Relaxed structures from a DFT study of Zr on B's site in BN (P63/mmc)

They can include metastable forms and reference structures, such as a clean host or a free molecule. Learned potentials proposed many of the starting structures, and made any amorphous part.

A periodic cell (B47N48Zr, charge +1), relaxed in r2SCAN+rVV10:
96
Lattice="3.7508 -6.4965 6.5286 -7.5016 0 6.5286 -5.001 -8.662 0" pbc="T T T"
N -3.619 -8.017 1.545
B -2.436 -7.232 1.522
B -3.736 -5.005 1.514
N -3.747 -3.579 1.504
B -2.5 -2.887 1.525
N -2.528 -1.462 1.484
B -1.288 -0.76 1.485
N -2.501 -5.778 1.574
N -5.01 -5.63 1.56
B -1.246 -5.052 1.611
N -1.25 -3.611 1.592
B 0 -2.891 1.601
N 0 -1.442 1.556
Zr -5.007 -7.241 2.687
B -3.747 -12.273 4.882
N -5.001 -11.55 4.912
N -2.499 -11.547 4.876
B -7.51 -10.109 4.925
B -2.493 -10.111 4.915
N -8.751 -9.383 4.891
N -1.251 -9.383 4.884
B -8.762 -7.943 4.916
B -1.24 -7.944 4.911
N 0 -7.219 4.865
B 0.003 -5.776 4.878
N -1.25 -5.052 4.91
N 1.25 -5.052 4.863
B -6.254 -3.599 4.923
B -3.752 -3.6 4.93
B -1.252 -3.608 4.907
N -5.001 -2.888 4.897
N -2.502 -2.886 4.903
B -5.004 -1.442 4.87
B -5.001 -10.118 4.985
N -6.25 -9.382 5.004
N -3.753 -9.382 4.999
N -7.501 -7.216 5.002
N -2.5 -7.217 5.003
B -7.513 -5.767 4.987
B -2.49 -5.768 4.988
N -6.251 -5.053 5.012
N -3.751 -5.053 5.012
B -6.281 -7.955 5.128
B -3.722 -7.955 5.125
N -5.001 -7.219 5.11
B -5.001 -5.743 5.131
N -2.632 -14.502 8.048
B -3.819 -13.721 8.024
B -2.529 -11.489 8.047
B -11.208 -9.434 8.038
B -0.021 -7.22 8.046
N -0.052 -5.777 8.035
N -3.758 -12.269 8.096
B -5.012 -11.547 8.143
N -9.969 -10.145 8.058
N -2.526 -10.061 8.058
B -8.731 -9.398 8.095
B -3.77 -9.36 8.139
B -1.258 -9.369 8.062
N -8.704 -7.952 8.07
N -1.265 -7.935 8.097
B -1.282 -5.051 8.122
B -4.989 -2.911 8.137
N -6.257 -12.273 8.154
B -7.502 -11.554 8.168
N -7.49 -10.114 8.156
N -5.004 -10.105 8.165
B -6.248 -9.385 8.178
N -6.239 -7.941 8.178
N -3.758 -7.925 8.171
B -7.478 -7.219 8.151
B -5.002 -7.21 8.204
B -2.507 -7.211 8.154
N -7.501 -5.776 8.174
N -5.012 -5.772 8.2
N -2.521 -5.774 8.168
B -3.762 -5.056 8.196
B -6.258 -5.049 8.194
N -6.253 -3.61 8.166
N -3.746 -3.621 8.175
B -7.506 -14.436 11.384
N -8.751 -13.714 11.367
N -6.25 -13.715 11.403
B -8.75 -12.275 11.387
B -6.255 -12.272 11.404
N -7.5 -11.549 11.385
N -5.001 -11.549 11.434
B -7.499 -10.107 11.386
B -5.001 -10.103 11.402
N -6.25 -9.385 11.377
N -3.749 -9.383 11.403
B -6.249 -7.941 11.378
B -3.751 -7.937 11.38
N -5.001 -7.218 11.374
N -2.499 -7.219 11.38
B -4.998 -5.773 11.382

A periodic cell (B47N48Zr, charge -1, atomic moments summing to 1.3 μB), relaxed in r2SCAN+rVV10:
96
Lattice="3.7508 -6.4965 6.5286 -7.5016 0 6.5286 -5.001 -8.662 0" pbc="T T T"
N -6.37 -8.003 1.666
N -2.498 -5.778 1.715
N -5.006 -5.637 1.66
B -1.253 -5.057 1.684
N -1.248 -3.611 1.702
B 0.001 -2.884 1.673
N 0.004 -1.445 1.701
B -1.283 -0.733 1.744
B -3.708 -9.404 1.758
N -3.636 -8.007 1.777
B -2.462 -7.245 1.765
B -3.757 -5.018 1.752
N -3.745 -3.58 1.809
B -2.502 -2.886 1.773
N -2.523 -1.463 1.793
B -3.764 -12.264 4.806
N -2.516 -11.542 4.787
N 1.236 -5.045 4.782
N -5.01 -11.544 4.881
B -7.506 -10.102 4.924
B -5.005 -10.1 4.902
B -2.506 -10.105 4.863
N -8.755 -9.382 4.901
N -6.255 -9.381 4.923
N -3.754 -9.381 4.905
N -1.251 -9.385 4.887
B -8.749 -7.935 4.857
B -6.248 -7.937 4.903
B -3.753 -7.937 4.905
B -1.249 -7.942 4.907
N -7.498 -7.217 4.893
N -5.001 -7.218 4.929
N -2.499 -7.219 4.924
N 0.001 -7.218 4.886
B -7.495 -5.776 4.884
B -4.999 -5.779 4.916
B -2.501 -5.776 4.927
B -0.002 -5.772 4.865
N -6.247 -5.055 4.916
N -3.749 -5.054 4.936
N -1.253 -5.051 4.914
B -6.249 -3.614 4.899
B -3.752 -3.612 4.935
B -1.256 -3.607 4.913
N -5.001 -2.892 4.919
N -2.504 -2.885 4.941
B -5.004 -1.449 4.87
Zr -1.213 -13.737 6.927
N -6.253 -12.273 8.146
B -7.497 -11.555 8.139
B -6.244 -9.386 8.149
N -6.237 -7.942 8.143
B -5 -7.21 8.13
N -5.008 -5.771 8.111
N -2.516 -5.776 8.132
B -6.256 -5.051 8.145
B -3.757 -5.058 8.118
N -3.743 -3.622 8.12
B -3.788 -13.734 8.232
N -3.755 -12.268 8.182
B -4.998 -11.551 8.162
B -2.503 -11.507 8.238
N -7.488 -10.114 8.154
N -5.001 -10.104 8.161
B -8.733 -9.395 8.224
B -3.761 -9.363 8.2
N -3.758 -7.926 8.155
N -1.262 -7.933 8.235
B -7.479 -7.221 8.189
B -2.506 -7.215 8.173
N -7.499 -5.777 8.174
B -1.273 -5.055 8.181
N -6.249 -3.612 8.16
B -4.987 -2.906 8.174
N -9.969 -10.144 8.252
N -2.523 -10.063 8.284
B -1.256 -9.371 8.287
N -8.702 -7.951 8.263
B -0.013 -7.219 8.273
N -0.046 -5.777 8.26
N -8.754 -13.715 11.068
B -7.497 -14.44 11.294
N -6.236 -13.704 11.301
B -8.752 -12.268 11.283
B -6.238 -12.265 11.312
N -7.487 -11.541 11.294
B -3.75 -7.955 11.317
N -5.001 -7.235 11.292
N -2.501 -7.239 11.302
B -5.004 -5.777 11.277
N -4.992 -11.547 11.379
B -7.499 -10.107 11.376
B -4.999 -10.107 11.39
N -6.249 -9.385 11.396
N -3.749 -9.392 11.391
B -6.249 -7.943 11.375

A periodic cell (B47N48Zr, charge -3), relaxed in r2SCAN+rVV10:
96
Lattice="3.7508 -6.4965 6.5286 -7.5016 0 6.5286 -5.001 -8.662 0" pbc="T T T"
N -3.619 -8.019 1.344
B -3.826 -5.04 1.407
B -1.299 -0.648 1.449
N -2.523 -5.783 1.493
N -0.005 -1.42 1.513
B -1.278 -5.052 1.625
B -0.013 -2.862 1.641
N -3.766 -3.595 1.664
N -1.261 -3.604 1.67
B -2.52 -2.875 1.695
N -2.523 -1.44 1.684
Zr -5.156 -7.145 2.298
B -6.287 -7.976 4.443
B -4.988 -5.727 4.407
N -4.988 -7.228 4.582
N -6.255 -9.405 4.823
N -3.752 -9.385 4.847
B -3.746 -7.946 4.793
N -7.516 -7.212 4.778
B -7.497 -5.775 4.825
N -6.261 -5.045 4.771
N -3.729 -5.041 4.798
B -6.254 -3.62 4.844
N -5 -11.553 4.896
B -7.498 -10.107 4.877
B -5.013 -10.113 4.854
N -8.753 -9.383 4.87
B -8.757 -7.925 4.864
N -2.496 -7.219 4.873
B -2.499 -5.762 4.866
N -1.245 -5.052 4.922
B -3.744 -3.614 4.866
B -1.244 -3.609 4.912
N -4.999 -2.887 4.857
N -2.496 -2.89 4.931
B -5.007 -1.44 4.892
B -3.736 -12.281 4.99
B -2.502 -10.129 4.966
N -1.249 -9.385 4.995
B -1.24 -7.944 4.959
N 0.005 -7.219 5.01
B 0.022 -5.763 4.997
N -2.511 -11.544 5.07
N 1.244 -5.046 5.077
B -1.239 -12.269 5.562
B 2.506 -5.786 5.569
N -2.69 -14.527 7.224
N -1.264 -12.068 7.226
B -3.792 -13.771 7.818
B -2.471 -11.494 7.822
N -3.708 -12.299 7.992
B -11.21 -9.417 7.982
B -9.956 -7.242 7.967
N -9.967 -10.146 8.117
N -2.51 -10.076 8.136
B -8.731 -9.398 8.14
N -8.701 -7.952 8.1
N -6.231 -12.28 8.243
B -4.966 -11.573 8.187
N -7.482 -10.12 8.215
N -4.985 -10.122 8.22
B -6.235 -9.396 8.22
B -3.746 -9.377 8.225
B -1.257 -9.371 8.194
N -6.233 -7.948 8.227
B -7.477 -7.222 8.171
B -0.015 -7.223 8.207
N -7.512 -5.775 8.197
N -0.033 -5.785 8.15
B -6.265 -5.046 8.242
N -6.257 -3.602 8.224
B -4.986 -2.909 8.215
B -7.485 -11.562 8.253
N -3.757 -7.933 8.277
N -1.267 -7.934 8.265
B -5 -7.211 8.271
B -2.507 -7.216 8.29
N -5.012 -5.77 8.273
N -2.511 -5.777 8.307
B -3.756 -5.059 8.304
B -1.256 -5.064 8.253
N -3.737 -3.623 8.263
N -4.998 -11.545 11.428
B -4.999 -10.107 11.438
N -6.249 -9.384 11.443
N -3.75 -9.387 11.43
N -6.252 -13.708 11.482
B -6.258 -12.263 11.504
B -7.493 -10.123 11.525
B -6.229 -7.939 11.531
B -3.759 -7.938 11.51
N -2.501 -7.223 11.482
B -7.534 -14.417 11.576
N -7.482 -11.54 11.611
N -4.995 -7.24 11.614
N -8.737 -13.724 11.734

A periodic cell (B47N48Zr, charge -3, atomic moments summing to 1.1 μB), relaxed in r2SCAN+rVV10:
96
Lattice="3.7508 -6.4965 6.5286 -7.5016 0 6.5286 -5.001 -8.662 0" pbc="T T T"
N -2.502 -5.784 1.448
B -3.8 -5.052 1.37
B -1.28 -0.695 1.363
N -0.001 -1.439 1.502
B -3.734 -9.378 1.582
B -2.498 -7.241 1.554
B -1.267 -5.062 1.563
N -1.25 -3.613 1.608
B -0.005 -2.874 1.596
N -3.691 -7.975 1.69
N -3.755 -3.603 1.664
B -2.51 -2.887 1.672
N -2.511 -1.45 1.664
Zr -5.409 -6.918 2.33
B -6.278 -7.97 4.649
N -4.997 -7.217 4.708
N -3.752 -9.386 4.84
B -3.736 -7.952 4.813
B -4.974 -5.753 4.754
N -6.251 -5.053 4.837
N -4.998 -11.556 4.865
B -7.5 -10.109 4.9
B -5.006 -10.118 4.854
B -2.499 -10.133 4.931
N -8.752 -9.385 4.907
N -6.253 -9.408 4.876
B -8.763 -7.93 4.914
B -1.236 -7.947 4.943
N -7.512 -7.216 4.898
N -2.496 -7.219 4.903
B -7.506 -5.78 4.873
B -2.486 -5.77 4.918
N -1.242 -5.054 4.912
N -3.727 -5.044 4.944
B -6.251 -3.611 4.858
B -3.742 -3.608 4.921
B -1.241 -3.612 4.898
N -4.997 -2.89 4.893
N -2.496 -2.89 4.926
B -5.008 -1.437 4.916
B -3.731 -12.288 4.968
N -2.507 -11.547 5.026
N -1.247 -9.387 4.951
N 0.007 -7.221 4.986
B 0.029 -5.765 4.987
N 1.249 -5.05 5.068
B -1.231 -12.265 5.524
B 2.506 -5.797 5.574
N -2.67 -14.562 7.201
N -1.243 -12.027 7.176
B -2.48 -11.472 7.744
B -3.737 -13.809 7.935
N -3.696 -12.294 7.916
B -4.952 -11.58 8.122
N -9.981 -10.13 8.128
N -2.511 -10.057 8.091
B -8.738 -9.397 8.144
N -8.723 -7.955 8.102
B -7.489 -7.229 8.136
N -6.223 -12.284 8.198
B -7.478 -11.566 8.213
N -7.482 -10.122 8.18
N -4.983 -10.124 8.163
B -6.234 -9.401 8.177
B -3.747 -9.371 8.182
B -1.25 -9.375 8.182
N -6.238 -7.952 8.182
B -5.002 -7.214 8.237
B -0.01 -7.226 8.207
N -7.501 -5.782 8.153
N -5.007 -5.774 8.234
N -0.034 -5.799 8.157
B -6.258 -5.052 8.204
B -1.246 -5.073 8.224
N -6.249 -3.61 8.18
N -3.735 -3.62 8.22
B -4.987 -2.899 8.184
N -3.759 -7.93 8.254
N -1.262 -7.94 8.269
B -2.504 -7.218 8.277
N -2.509 -5.779 8.28
B -3.752 -5.059 8.268
N -4.994 -11.549 11.397
B -4.997 -10.107 11.391
N -6.244 -9.387 11.386
N -3.745 -9.39 11.392
N -6.252 -13.711 11.486
B -6.259 -12.266 11.476
N -7.48 -11.541 11.549
B -7.491 -10.124 11.467
B -6.227 -7.94 11.488
B -3.758 -7.937 11.486
N -2.498 -7.223 11.489
B -7.536 -14.417 11.572
N -4.993 -7.245 11.579
N -8.735 -13.726 11.73

A periodic cell (B47N48Zr, charge -2, atomic moments summing to 0.6 μB), relaxed in r2SCAN+rVV10:
96
Lattice="3.7508 -6.4965 6.5286 -7.5016 0 6.5286 -5.001 -8.662 0" pbc="T T T"
N -6.352 -7.989 1.748
N -2.502 -5.779 1.729
N -5.015 -5.627 1.67
B -1.26 -5.058 1.683
N -1.252 -3.611 1.692
B -0.003 -2.881 1.668
N 0.003 -1.447 1.712
B -3.709 -9.405 1.782
B -2.475 -7.251 1.793
B -3.763 -5.019 1.754
N -3.748 -3.576 1.794
B -2.503 -2.881 1.757
N -2.523 -1.458 1.781
B -1.279 -0.719 1.764
N -3.64 -8.016 1.869
B -3.766 -12.275 4.825
N -2.515 -11.546 4.803
B -8.749 -7.929 4.831
N 1.225 -5.042 4.824
B -5.014 -1.443 4.846
N -5.015 -11.541 4.872
B -7.51 -10.099 4.908
B -5.007 -10.101 4.896
B -2.505 -10.114 4.868
N -8.757 -9.379 4.879
N -6.257 -9.38 4.913
N -3.755 -9.383 4.908
N -1.25 -9.388 4.883
B -6.247 -7.935 4.886
B -3.751 -7.94 4.901
B -1.243 -7.942 4.91
N -7.495 -7.214 4.88
N -4.999 -7.218 4.924
N -2.5 -7.219 4.925
N -0.001 -7.219 4.896
B -7.495 -5.774 4.868
B -4.999 -5.779 4.902
B -2.502 -5.776 4.914
B 0.004 -5.765 4.871
N -6.246 -5.054 4.901
N -3.752 -5.053 4.921
N -1.261 -5.049 4.897
B -6.252 -3.613 4.875
B -3.756 -3.61 4.916
B -1.258 -3.607 4.899
N -5.002 -2.89 4.895
N -2.508 -2.883 4.925
Zr -1.174 -13.75 6.899
N -6.256 -12.272 8.127
B -7.501 -11.557 8.119
B -5 -11.551 8.147
N -7.492 -10.114 8.129
N -5.006 -10.101 8.145
B -6.25 -9.385 8.131
N -6.242 -7.943 8.129
N -3.762 -7.923 8.147
B -5.005 -7.208 8.134
N -5.012 -5.771 8.114
N -2.515 -5.778 8.12
B -3.759 -5.062 8.116
N -3.744 -3.625 8.103
B -3.774 -13.735 8.245
N -3.761 -12.264 8.179
B -2.51 -11.502 8.233
N -9.97 -10.15 8.224
B -8.74 -9.396 8.2
B -3.767 -9.359 8.188
N -8.707 -7.952 8.245
N -1.262 -7.931 8.215
B -7.485 -7.221 8.178
B -2.507 -7.215 8.162
N -7.504 -5.777 8.174
N -0.045 -5.775 8.245
B -6.26 -5.052 8.156
B -1.271 -5.054 8.165
N -6.253 -3.613 8.155
B -4.99 -2.911 8.158
N -2.528 -10.056 8.271
B -1.258 -9.368 8.269
B -0.011 -7.215 8.253
N -8.755 -13.713 11.06
B -7.503 -14.427 11.286
N -6.228 -13.7 11.265
B -8.747 -12.284 11.285
B -6.236 -12.264 11.287
N -7.485 -11.543 11.273
B -3.761 -7.951 11.308
N -5.004 -7.244 11.308
N -2.504 -7.237 11.282
N -4.988 -11.546 11.361
B -7.495 -10.112 11.36
B -5 -10.106 11.369
N -6.25 -9.389 11.37
N -3.748 -9.395 11.362
B -6.238 -7.941 11.367
B -4.978 -5.767 11.518

A periodic cell (B47N48Zr, atomic moments summing to 0.6 μB), relaxed in r2SCAN+rVV10:
96
Lattice="3.7508 -6.4965 6.5286 -7.5016 0 6.5286 -5.001 -8.662 0" pbc="T T T"
N -6.369 -7.994 1.596
N -5.015 -5.64 1.593
N -2.502 -5.781 1.733
B -1.253 -5.055 1.692
B -3.757 -5.02 1.739
N -1.251 -3.61 1.699
B -0.001 -2.886 1.679
N 0.004 -1.442 1.716
B -1.281 -0.732 1.728
B -3.705 -9.42 1.814
B -2.45 -7.242 1.825
N -3.749 -3.584 1.795
B -2.503 -2.885 1.769
N -2.521 -1.458 1.784
N -3.627 -8.016 1.868
B -3.761 -12.267 4.817
N -2.506 -11.547 4.798
B -8.746 -7.942 4.847
N 1.244 -5.05 4.797
N -5.004 -11.547 4.884
B -7.501 -10.106 4.921
B -5.004 -10.103 4.91
B -2.505 -10.103 4.881
N -8.756 -9.382 4.889
N -6.254 -9.383 4.925
N -3.753 -9.383 4.919
N -1.251 -9.385 4.906
B -6.25 -7.939 4.912
B -3.755 -7.938 4.922
B -1.252 -7.939 4.925
N -7.505 -7.218 4.894
N -5.003 -7.218 4.937
N -2.501 -7.218 4.939
N 0 -7.218 4.904
B -7.499 -5.775 4.886
B -5.002 -5.778 4.921
B -2.503 -5.775 4.934
B -0.004 -5.773 4.879
N -6.253 -5.053 4.914
N -3.753 -5.052 4.938
N -1.252 -5.052 4.92
B -6.252 -3.612 4.899
B -3.752 -3.61 4.934
B -1.254 -3.609 4.915
N -5.004 -2.884 4.917
N -2.503 -2.886 4.939
B -4.997 -1.447 4.86
Zr -1.117 -13.782 6.986
N -6.256 -12.272 8.137
B -7.499 -11.553 8.133
B -5.004 -11.546 8.149
B -5.001 -7.21 8.129
N -5.01 -5.771 8.114
N -2.516 -5.776 8.137
B -6.258 -5.05 8.147
B -3.759 -5.058 8.108
N -3.744 -3.623 8.12
B -3.795 -13.724 8.185
N -3.76 -12.266 8.15
B -2.516 -11.501 8.195
N -7.489 -10.113 8.164
N -5.003 -10.102 8.157
B -8.732 -9.396 8.248
B -6.246 -9.383 8.154
B -3.764 -9.363 8.19
N -6.237 -7.94 8.153
N -3.758 -7.926 8.152
N -1.262 -7.933 8.226
B -7.477 -7.219 8.204
B -2.506 -7.217 8.16
N -7.502 -5.775 8.183
N -0.045 -5.775 8.238
B -1.273 -5.051 8.162
N -6.251 -3.611 8.166
B -4.989 -2.909 8.179
N -9.967 -10.147 8.277
N -2.524 -10.065 8.262
B -1.258 -9.372 8.271
N -8.701 -7.951 8.292
B -0.013 -7.218 8.256
B -7.48 -14.449 11.111
N -8.749 -13.714 11.103
B -8.75 -12.253 11.237
N -6.255 -13.713 11.276
B -6.244 -12.259 11.306
N -7.493 -11.544 11.303
B -3.758 -7.952 11.314
N -5.001 -7.23 11.308
N -2.504 -7.215 11.281
B -5.012 -5.784 11.266
N -5 -11.549 11.387
B -7.502 -10.1 11.394
B -5.002 -10.105 11.403
N -6.251 -9.384 11.413
N -3.751 -9.385 11.398
B -6.256 -7.943 11.394

A periodic cell (B47N48Zr, charge +1), relaxed in r2SCAN+rVV10:
96
Lattice="3.7508 -6.4965 6.5286 -7.5016 0 6.5286 -5.001 -8.662 0" pbc="T T T"
B -1.304 -0.763 1.377
N -3.625 -8.01 1.484
B -2.44 -7.23 1.533
N -3.759 -3.602 1.546
B -2.514 -2.902 1.499
N -0.007 -1.436 1.492
N -2.502 -5.781 1.628
B -1.25 -5.054 1.619
B -3.748 -5.028 1.647
N -1.255 -3.611 1.576
B -0.005 -2.892 1.572
N -5.013 -5.659 1.84
Zr -5.041 -7.419 2.718
N -0.019 -7.225 4.843
N 1.231 -5.059 4.843
B -3.766 -12.281 4.868
N -5.02 -11.555 4.896
N -2.517 -11.557 4.868
B -7.53 -10.118 4.904
B -2.507 -10.121 4.905
N -8.769 -9.39 4.87
N -1.268 -9.391 4.875
B -8.781 -7.95 4.91
B -1.258 -7.951 4.902
B -0.017 -5.782 4.859
N -1.271 -5.059 4.9
B -6.272 -3.607 4.934
B -3.771 -3.609 4.94
B -1.27 -3.617 4.896
N -5.019 -2.895 4.896
N -2.519 -2.893 4.893
B -5.022 -1.451 4.855
B -5.018 -10.125 4.966
N -6.268 -9.387 4.971
N -3.769 -9.388 4.978
N -7.52 -7.225 5.007
N -2.517 -7.225 5.006
B -7.528 -5.773 4.999
B -2.512 -5.775 4.994
N -6.272 -5.057 5.04
N -3.768 -5.057 5.039
B -6.299 -7.959 5.125
B -3.74 -7.96 5.122
N -5.019 -7.227 5.112
B -5.02 -5.749 5.122
N -2.638 -14.504 7.927
N 1.211 -7.973 7.93
B -3.827 -13.728 7.988
N -9.974 -10.146 8.014
B -11.207 -9.429 7.967
B -0.032 -7.232 7.993
N -0.059 -5.787 8
N -6.262 -12.28 8.144
N -3.765 -12.281 8.13
B -5.016 -11.556 8.149
N -7.495 -10.119 8.144
N -2.526 -10.088 8.109
B -8.734 -9.401 8.073
B -3.77 -9.378 8.146
B -1.266 -9.383 8.09
N -8.709 -7.953 8.071
N -1.274 -7.947 8.079
B -7.482 -7.221 8.15
B -2.517 -7.223 8.14
B -1.287 -5.06 8.107
N -6.259 -3.612 8.148
B -4.994 -2.913 8.111
B -7.506 -11.561 8.155
B -2.526 -11.519 8.181
N -5.01 -10.113 8.169
B -6.253 -9.392 8.172
N -6.245 -7.947 8.171
N -3.766 -7.94 8.158
B -5.007 -7.217 8.193
N -7.504 -5.777 8.171
N -5.014 -5.777 8.191
N -2.525 -5.784 8.158
B -6.26 -5.053 8.183
B -3.764 -5.062 8.185
N -3.752 -3.625 8.162
N -5.019 -7.228 11.35
B -7.524 -14.445 11.369
N -8.77 -13.723 11.355
N -6.269 -13.724 11.395
B -8.767 -12.284 11.378
B -6.271 -12.28 11.403
N -7.518 -11.558 11.387
N -5.018 -11.557 11.44
B -7.516 -10.117 11.38
B -5.019 -10.112 11.399
N -6.268 -9.393 11.363
N -3.768 -9.392 11.397
B -6.269 -7.95 11.356
B -3.769 -7.947 11.361
N -2.517 -7.227 11.363
B -5.017 -5.783 11.362

A periodic cell (B47N48Zr, charge -2, atomic moments summing to 0.7 μB), relaxed in r2SCAN+rVV10:
96
Lattice="3.7508 -6.4965 6.5286 -7.5016 0 6.5286 -5.001 -8.662 0" pbc="T T T"
B -3.735 -9.367 1.543
N -3.654 -7.969 1.473
N -0.003 -1.441 1.522
B -1.273 -0.704 1.519
B -0.01 -2.879 1.602
B -2.479 -7.255 1.718
B -1.269 -5.067 1.72
N -1.254 -3.617 1.681
B -2.515 -2.893 1.713
N -2.516 -1.457 1.658
N -2.507 -5.792 1.84
N -3.756 -3.592 1.814
B -3.799 -5.049 2.018
N -5.004 -5.635 2.644
B -5.007 -5.772 4.242
N -5.006 -7.236 4.714
B -6.236 -7.931 4.822
B -3.778 -7.93 4.836
N -7.507 -7.22 4.834
B -7.492 -5.767 4.832
N -6.272 -5.05 4.758
N 1.241 -5.052 4.833
N -3.742 -5.047 4.77
B -3.771 -12.271 4.867
N -2.507 -11.557 4.866
N -5.007 -11.549 4.938
B -7.506 -10.105 4.944
B -5.009 -10.1 4.938
B -2.514 -10.101 4.939
N -8.761 -9.385 4.912
N -6.257 -9.385 4.937
N -3.757 -9.387 4.946
N -1.261 -9.383 4.946
B -8.749 -7.94 4.864
B -1.27 -7.932 4.925
N -2.509 -7.216 4.87
N -0.01 -7.216 4.931
B -2.523 -5.763 4.867
B -0.014 -5.771 4.913
N -1.253 -5.049 4.948
B -6.262 -3.635 4.851
B -3.756 -3.63 4.874
N -5.009 -2.895 4.877
B -5.008 -1.458 4.888
B -1.262 -3.607 4.951
N -2.505 -2.885 4.97
Zr -1.246 -13.12 7.055
N -2.601 -14.461 7.935
N -3.758 -7.948 8.148
B -5.001 -7.231 8.132
N -5.015 -5.787 8.123
N -2.524 -5.785 8.136
B -6.264 -5.062 8.129
B -3.766 -5.068 8.11
N -6.259 -3.619 8.133
N -3.754 -3.626 8.128
B -5.003 -2.901 8.136
B -3.78 -13.744 8.197
N -6.253 -12.288 8.185
B -7.498 -11.57 8.155
N -9.99 -10.132 8.177
N -7.492 -10.13 8.189
N -4.996 -10.125 8.227
B -8.742 -9.405 8.205
B -6.24 -9.408 8.194
B -3.738 -9.397 8.223
N -6.24 -7.961 8.179
N -1.265 -7.938 8.199
B -7.487 -7.237 8.211
B -2.511 -7.228 8.154
B -0.014 -7.229 8.2
N -7.508 -5.789 8.181
N -0.047 -5.792 8.23
B -1.273 -5.07 8.189
N -3.747 -12.295 8.336
B -4.982 -11.576 8.254
N -2.502 -10.086 8.309
B -1.259 -9.378 8.296
N -8.711 -7.967 8.267
B -2.416 -11.568 8.412
N -8.762 -13.727 11.183
B -8.767 -12.273 11.201
B -7.505 -14.454 11.338
B -5.02 -5.793 11.3
N -6.258 -13.715 11.358
B -6.249 -12.275 11.391
N -7.519 -11.559 11.401
N -5.016 -11.55 11.444
B -3.759 -7.954 11.405
N -5.012 -7.229 11.375
N -2.511 -7.232 11.376
B -7.517 -10.105 11.474
B -5.01 -10.109 11.463
N -6.267 -9.387 11.487
N -3.766 -9.388 11.453
B -6.265 -7.943 11.453
